Tetragonal Mn2Bi from first principles

Mn2Bi was built from Mn2As (P4/nmm) by replacing As by Bi. Relaxed with PBEsol (GPAW) in place of PBEsol (our DFT code), this cell has a mean distance to the nearest neighbour of 2.56 Å in place of 2.63 Å, so its geometry is uncertain.

How was it computed?
Our DFT code relaxed the cell in r2SCAN, with our DFT code's soft PAW datasets, plane waves to 500 eV, Gaussian smearing of 0.1 eV. A copy was also relaxed with the hybrid HSE06 (our DFT code) and PBEsol (our DFT code).

Computing times, on virtual CPUs of a shared AMD EPYC server
Method | k-points | One run
r2SCAN (our DFT code) | 10×10×6 | 2.6 min on 1 CPU
PBEsol (our DFT code) | 10×10×6 | 82 s on 1 CPU
TASK (VASP) | 10×10×6 | not given
LAK (VASP) | 10×10×6 | not given
HSE06 (our DFT code) | 8×8×5 | 58 s on 12 CPUs
PBEsol+DMFT (w2dynamics) | 10×10×6 | not given
One run is the wall time to compute the 6-atom cell from scratch, at fixed geometry with those k-points, plus any analysis of its bands, orbitals and charges, which differs between methods. DMFT's k-points and times are for primitive cells, which can have fewer atoms, and one run covers its bands and all the iterations of its loop.

r2SCAN tends to overstate a metal's moments. The formation energy's elemental references include antiferromagnetic fcc Mn. HSE06 tends to make a metal's bands too wide and its moments too large, so a GGA is often nearer to measurement. The density of states is a broadened average over interpolated bands, and can be 20% or more from the value at the Fermi level itself. Bulk Mn2Bi was computed with parallel spins. At its relaxed geometry under PBEsol, the lower of two antiparallel starts ends about 130 meV per magnetic atom lower, so the moment, gap and stability given are not the ground state's. That test may not hold for r2SCAN, which finds much larger moments.

Where are the atoms?
The crystal is tetragonal, P4/nmm (No. 129, origin choice 1), with a = 4.135 Å, c = 7.101 Å. Its sites are Mn 2a (0, 0, 0), 2c (1/2, 0, 0.285); Bi 2c (0, 1/2, 0.301).

What does the calculation predict?
Property | r2SCAN | HSE06 | PBEsol
Formation energy (eV/atom) | 0.060 | −0.004 | 0.407
Spin moment per atom (μB) | 2.62 | 2.96 | 1.66
Volume per atom (Å³) | 20.24 | 22.26 | 16.81
Bulk modulus (GPa) | n/a | 53 | n/a
Density of states at E_F (states/eV per atom) | 0.72 | 0.25 | 1.14
Shear modulus (GPa) | n/a | 22 | n/a

It has no band gap in r2SCAN, and the states at the Fermi level are mainly Mn d. It has none in HSE06 either. In GPAW, PBEsol converged to another spin state. Dynamical mean-field theory (PBEsol+DMFT in w2dynamics; U = 6 eV and J = 0.76 eV on Mn d) describes the paramagnet at 600 K. Such results depend on U and J. The paramagnet is a bad metal, in which d electrons of Mn scatter too strongly to form quasiparticles, so it has no mass enhancement. It has unscreened d moments of up to 3.7 μB.

What is known of its stability?
At 0 K, r2SCAN finds no imaginary vibration at the zone centre, though PBEsol finds it unstable against strain. In r2SCAN it is unstable against its elements.